Computed properties of HfNb4Se7Te3 (P3m1)

HfNb4Se7Te3 was modelled from HfZr4Se7Te3 (P3m1; itself made from ZrSe2 by substitution) by replacing Zr by Sn, then replacing Sn by Nb.

The geometry is from r2SCAN+rVV10 (VASP, 450 eV cutoff) under symmetry constraints. Single-point runs followed with the hybrid HSE06 (VASP). Values from rev-vdW-DF2 (VASP) follow a separate relaxation.

Computing times, on virtual CPUs of a shared Intel Xeon server
Method | k-points | One run
r2SCAN+rVV10 (VASP) | 10×10×1 | 5.3 min on 12 CPUs
rev-vdW-DF2 (VASP) | 10×10×1 | 2.9 min on 8 CPUs
OFR2 (VASP) | 10×10×1 | 5.6 min on 2 CPUs
LAK (VASP) | 10×10×1 | 57 min on 2 CPUs
HSE06 (VASP) | 10×10×1 | 35 min on 16 CPUs
One run is the wall time to compute the 15-atom cell from scratch, at fixed geometry with those k-points, plus any analysis of its bands, orbitals and charges, which differs between methods. HSE06 (VASP) takes its exact exchange from every second k-point along each axis.

HSE06 tends to make a metal's bands too wide and its moments too large, so a GGA is often nearer to measurement. The density of states is a broadened average over interpolated bands, and can be 20% or more from the value at the Fermi level itself.

Property | Method and value
Formation energy (eV/atom) | r2SCAN+rVV10 gives −0.925, rev-vdW-DF2 gives −0.804
Volume per atom (Å³) | r2SCAN+rVV10 gives 24.22, rev-vdW-DF2 gives 23.62
Density of states within 0.4 eV of E_F (states/eV per atom) | r2SCAN+rVV10 gives 0.49, HSE06 gives 0.41, rev-vdW-DF2 gives 0.52

It has no band gap in r2SCAN+rVV10, and the states at the Fermi level are mainly Nb d. It has none in HSE06 either.

The crystal is trigonal (P3m1). Its primitive cell in POSCAR format:
HfNb4Se7Te3
1.0
3.6024 0 0
-1.8012 3.1198 0
0 0 32.3243
Se Nb Te Hf
7 4 3 1
Direct
0.6667 0.3333 0.1495
0.3333 0.6667 0.2498
0.6667 0.3333 0.5474
0.3333 0.6667 0.457
0.6667 0.3333 0.7523
0.6667 0.3333 0.9424
0.3333 0.6667 0.8513
0 0 0.9908
0 0 0.4085
0 0 0.596
0 0 0.8018
0.3333 0.6667 0.0492
0.6667 0.3333 0.3501
0.3333 0.6667 0.6543
0 0 0.1996